Relaxed structures: SrAg4AsSb

One point defect at a time was put into SrAg4AsSb: Ag-on-As antisite; As-on-Sb antisite. The perfect cell has 28 atoms. Its lattice was held, and the atoms relaxed.

SrAg4AsSb (R3m), relaxed in r2SCAN (VASP):
{"group": "R3m", "cell": {"a": 4.662, "c": 24.895}, "sites": [["Ag", "3a", 0, 0, 0.1432], ["Ag", "3a", 0, 0, 0.4326], ["Ag", "3a", 0, 0, 0.5646], ["Ag", "3a", 0, 0, 0.8531], ["As", "3a", 0, 0, 0.7451], ["Sb", "3a", 0, 0, 0.2564], ["Sr", "3a", 0, 0, 0.0051]]}

A neutral Ag-on-As antisite in SrAg4AsSb (R3m), 28-atom cell, relaxed in r2SCAN (VASP):
{"group": "R3m", "cell": {"a": 9.325, "c": 24.895}, "sites": [["Ag", "3a", 0, 0, 0.1387], ["Ag", "3a", 0, 0, 0.2509], ["Ag", "3a", 0, 0, 0.4164], ["Ag", "3a", 0, 0, 0.5599], ["Ag", "3a", 0, 0, 0.8541], ["Ag", "9b", 0.0079, 0.504, 0.4438], ["Ag", "9b", 0.0103, 0.5052, 0.5698], ["Ag", "9b", 0.0213, 0.5106, 0.8599], ["Ag", "9b", 0.0289, 0.5144, 0.1463], ["As", "9b", 0.0009, 0.5004, 0.2536], ["Sb", "3a", 0, 0, 0.7438], ["Sb", "9b", 0.0042, 0.5021, 0.7441], ["Sr", "3a", 0, 0, 0.9943], ["Sr", "9b", 0.1724, 0.3448, 0.3298]]}

A neutral Ag-on-As antisite in SrAg4AsSb (R3m), 28-atom cell, relaxed in PBEsol (VASP):
{"group": "R3m", "cell": {"a": 9.197, "c": 24.473}, "sites": [["Ag", "3a", 0, 0, 0.1381], ["Ag", "3a", 0, 0, 0.2506], ["Ag", "3a", 0, 0, 0.42], ["Ag", "3a", 0, 0, 0.558], ["Ag", "3a", 0, 0, 0.8538], ["Ag", "9b", 0.0079, 0.504, 0.4444], ["Ag", "9b", 0.0119, 0.5059, 0.5693], ["Ag", "9b", 0.0191, 0.5095, 0.8598], ["Ag", "9b", 0.0241, 0.5121, 0.1463], ["As", "9b", 0.0019, 0.5009, 0.2546], ["Sb", "3a", 0, 0, 0.7429], ["Sb", "9b", 0.0051, 0.5025, 0.7437], ["Sr", "3a", 0, 0, 0.9939], ["Sr", "9b", 0.171, 0.342, 0.3296]]}

A neutral As-on-Sb antisite in SrAg4AsSb (R3m), 28-atom cell, relaxed in r2SCAN (VASP):
{"group": "R3m", "cell": {"a": 9.325, "c": 24.895}, "sites": [["Ag", "3a", 0, 0, 0.1421], ["Ag", "3a", 0, 0, 0.4243], ["Ag", "3a", 0, 0, 0.5643], ["Ag", "3a", 0, 0, 0.8457], ["Ag", "9b", 0.0107, 0.5053, 0.5686], ["Ag", "9b", 0.0164, 0.5082, 0.8598], ["Ag", "9b", 0.0204, 0.5102, 0.4362], ["Ag", "9b", 0.0228, 0.5114, 0.1489], ["As", "3a", 0, 0, 0.254], ["As", "3a", 0, 0, 0.7388], ["As", "9b", 0.0005, 0.5002, 0.2556], ["Sb", "9b", 0.0049, 0.5024, 0.7459], ["Sr", "3a", 0, 0, 0.9938], ["Sr", "9b", 0.1704, 0.3409, 0.3307]]}

A neutral As-on-Sb antisite in SrAg4AsSb (R3m), 28-atom cell, relaxed in PBEsol (VASP):
{"group": "R3m", "cell": {"a": 9.197, "c": 24.473}, "sites": [["Ag", "3a", 0, 0, 0.1421], ["Ag", "3a", 0, 0, 0.4268], ["Ag", "3a", 0, 0, 0.5629], ["Ag", "3a", 0, 0, 0.8475], ["Ag", "9b", 0.0086, 0.5043, 0.568], ["Ag", "9b", 0.0129, 0.5064, 0.8596], ["Ag", "9b", 0.0185, 0.5092, 0.1482], ["Ag", "9b", 0.0187, 0.5094, 0.4375], ["As", "3a", 0, 0, 0.2543], ["As", "3a", 0, 0, 0.7397], ["As", "9b", 0.0008, 0.5004, 0.2557], ["Sb", "9b", 0.0054, 0.5027, 0.7449], ["Sr", "3a", 0, 0, 0.9934], ["Sr", "9b", 0.1704, 0.3408, 0.3305]]}
